Relaxed structures: InAlSn4P2

In InAlSn4P2, a fraction x of the Al atoms was replaced by Ga. Every composition used one cell of 16 atoms with 2 of these sites, and the atoms and the lattice relaxed.

InAlSn4P2 (P-6m2), relaxed in PBEsol:
{"group": "P-6m2", "cell": {"a": 3.796, "c": 14.991}, "sites": [["Al", "1b", 0, 0, 0.5], ["In", "1c", "1/3", "2/3", 0], ["P", "2i", "2/3", "1/3", 0.2571], ["Sn", "2g", 0, 0, 0.1532], ["Sn", "2h", "1/3", "2/3", 0.3728]]}

InGaSn4P2 (P-6m2), relaxed in PBEsol:
{"group": "P-6m2", "cell": {"a": 3.826, "c": 14.76}, "sites": [["Ga", "1b", 0, 0, 0.5], ["In", "1e", "2/3", "1/3", 0], ["P", "2h", "1/3", "2/3", 0.2576], ["Sn", "2g", 0, 0, 0.1532], ["Sn", "2i", "2/3", "1/3", 0.3751]]}
